Relaxed structures: SnHfS4

In SnHfS4, every Sn atom was replaced by Si, Ti, Zr or W. Each began in the structure of SnHfS4, and the atoms and the lattice relaxed within its symmetry.

TiHfS4 (Cmmm), unstable to distortion according to a learned potential, relaxed in PBEsol (VASP):
{"group": "Cmmm", "cell": {"a": 8.345, "b": 8.417, "c": 3.502}, "sites": [["Hf", "2c", 0, 0.5, 0.5], ["S", "4h", 0.1925, 0, 0.5], ["S", "4i", 0, 0.2938, 0], ["Ti", "2a", 0, 0, 0]]}

ZrHfS4 (Cmmm), unstable to distortion according to a learned potential, relaxed in PBEsol (VASP):
{"group": "Cmmm", "cell": {"a": 8.554, "b": 8.561, "c": 3.658}, "sites": [["Hf", "2c", 0, 0.5, 0.5], ["S", "4h", 0.2008, 0, 0.5], ["S", "4i", 0, 0.3026, 0], ["Zr", "2a", 0, 0, 0]]}

TiHfS4 (Cmmm), held on the lattice of SnHfS4, relaxed in PBEsol (VASP):
{"group": "Cmmm", "cell": {"a": 8.452, "b": 8.589, "c": 3.718}, "sites": [["Hf", "2c", 0, 0.5, 0.5], ["S", "4h", 0.1875, 0, 0.5], ["S", "4i", 0, 0.3007, 0], ["Ti", "2a", 0, 0, 0]]}
